Relaxed structures: HfTaNbC3

One point defect at a time was put into HfTaNbC3: C vacancy (next to 3 Hf and 3 Ta); Hf-on-Nb antisite; H interstitial. The perfect cell has 24 atoms. Its lattice was held, and the atoms relaxed.

A neutral C vacancy (next to 3 Hf and 3 Ta) in HfTaNbC3 (P3m1), 24-atom cell, relaxed in r2SCAN (VASP):
{"group": "P3m1", "cell": {"a": 6.403, "c": 7.82}, "sites": [["C", "1b", "1/3", "2/3", 0.8377], ["C", "1c", "2/3", "1/3", 0.5015], ["C", "3d", 0.1662, 0.3323, 0.5045], ["C", "3d", 0.3314, 0.1657, 0.8378], ["C", "3d", 0.5006, 0.0013, 0.1599], ["Hf", "1b", "1/3", "2/3", 0.3319], ["Hf", "3d", 0.3394, 0.1697, 0.3382], ["Nb", "1a", 0, 0, 0.6709], ["Nb", "3d", 0.0008, 0.5004, 0.6713], ["Ta", "1c", "2/3", "1/3", 0.9981], ["Ta", "3d", 0.1728, 0.3456, 0.9889]]}

A neutral C vacancy (next to 3 Hf and 3 Ta) in HfTaNbC3 (P3m1), 24-atom cell, relaxed in PBEsol (VASP):
{"group": "P3m1", "cell": {"a": 6.36, "c": 7.779}, "sites": [["C", "1b", "1/3", "2/3", 0.8368], ["C", "1c", "2/3", "1/3", 0.5024], ["C", "3d", 0.1662, 0.3323, 0.5055], ["C", "3d", 0.3316, 0.1658, 0.8368], ["C", "3d", 0.5005, 0.0011, 0.1596], ["Hf", "1b", "1/3", "2/3", 0.332], ["Hf", "3d", 0.3391, 0.1696, 0.3381], ["Nb", "1a", 0, 0, 0.6705], ["Nb", "3d", 0.0005, 0.5002, 0.671], ["Ta", "1c", "2/3", "1/3", 0.9984], ["Ta", "3d", 0.1724, 0.3448, 0.9895]]}

A neutral Hf-on-Nb antisite in HfTaNbC3 (P3m1), 24-atom cell, relaxed in r2SCAN (VASP):
{"group": "P3m1", "cell": {"a": 6.403, "c": 7.82}, "sites": [["C", "1a", 0, 0, 0.1594], ["C", "1b", "1/3", "2/3", 0.8363], ["C", "1c", "2/3", "1/3", 0.5048], ["C", "3d", 0.1684, 0.3367, 0.5034], ["C", "3d", 0.335, 0.1675, 0.837], ["C", "3d", 0.5001, 0.0001, 0.1594], ["Hf", "1a", 0, 0, 0.6703], ["Hf", "1b", "1/3", "2/3", 0.3319], ["Hf", "3d", 0.3338, 0.1669, 0.3339], ["Nb", "3d", 0.0002, 0.5001, 0.6716], ["Ta", "1c", "2/3", "1/3", 0.9967], ["Ta", "3d", 0.1669, 0.3339, 0.9949]]}

A neutral Hf-on-Nb antisite in HfTaNbC3 (P3m1), 24-atom cell, relaxed in PBEsol (VASP):
{"group": "P3m1", "cell": {"a": 6.36, "c": 7.779}, "sites": [["C", "1a", 0, 0, 0.1592], ["C", "1b", "1/3", "2/3", 0.8355], ["C", "1c", "2/3", "1/3", 0.5056], ["C", "3d", 0.1686, 0.3372, 0.504], ["C", "3d", 0.3356, 0.1678, 0.8365], ["C", "3d", 0.5001, 0.0001, 0.1593], ["Hf", "1a", 0, 0, 0.6704], ["Hf", "1b", "1/3", "2/3", 0.3316], ["Hf", "3d", 0.3338, 0.1669, 0.3339], ["Nb", "3d", 0.0003, 0.5002, 0.6714], ["Ta", "1c", "2/3", "1/3", 0.997], ["Ta", "3d", 0.1669, 0.3338, 0.9952]]}

A neutral H interstitial in HfTaNbC3 (P3m1), 24-atom cell, relaxed in r2SCAN (VASP):
25
Lattice="6.4032 0 0 -3.2016 5.5453 0 0 0 7.8196" pbc="T T T"
C 1.646 0.972 1.212
C 4.838 0.973 1.21
C 3.241 3.748 1.19
C 0.04 3.752 1.21
Hf 3.274 1.941 2.513
Hf -1.581 4.623 2.513
Hf 0.053 1.892 2.575
Hf 1.648 4.668 2.555
H 2.341 0.571 3.642
C 0.036 0.045 3.895
C 3.293 0.021 3.907
C -1.56 2.823 3.893
C 1.644 2.83 3.895
Nb 4.881 1 5.232
Nb 0.038 3.702 5.232
Nb 3.236 3.751 5.211
Nb 1.516 1.047 5.323
C 0.017 1.913 6.536
C 3.228 1.901 6.49
C -1.569 4.683 6.49
C 1.63 4.678 6.492
Ta 0.017 0.065 7.731
Ta 3.227 0.059 7.716
Ta -1.533 2.808 7.696
Ta 1.617 2.836 7.731

A neutral H interstitial in HfTaNbC3 (P3m1), 24-atom cell, relaxed in PBEsol (VASP):
25
Lattice="6.3603 0 0 -3.1801 5.5082 0 0 0 7.7794" pbc="T T T"
C 1.635 0.965 1.203
C 4.81 0.967 1.201
C 0.041 3.724 1.201
C 3.219 3.723 1.182
Hf 3.253 1.928 2.504
Hf -1.57 4.591 2.504
Hf 1.637 4.637 2.542
Hf 0.052 1.88 2.562
H 2.29 0.588 3.585
C 0.037 0.046 3.89
C 3.258 0.029 3.898
C -1.548 2.803 3.885
C 1.632 2.809 3.89
Nb 4.831 0.987 5.196
Nb 0.035 3.695 5.196
Nb 3.213 3.726 5.181
Nb 1.54 1.02 5.286
C 0.023 1.896 6.485
C 3.212 1.89 6.457
C -1.557 4.646 6.457
C 1.621 4.646 6.452
Ta 0.022 0.057 7.699
Ta 3.213 0.055 7.689
Ta -1.533 2.794 7.668
Ta 1.615 2.817 7.699
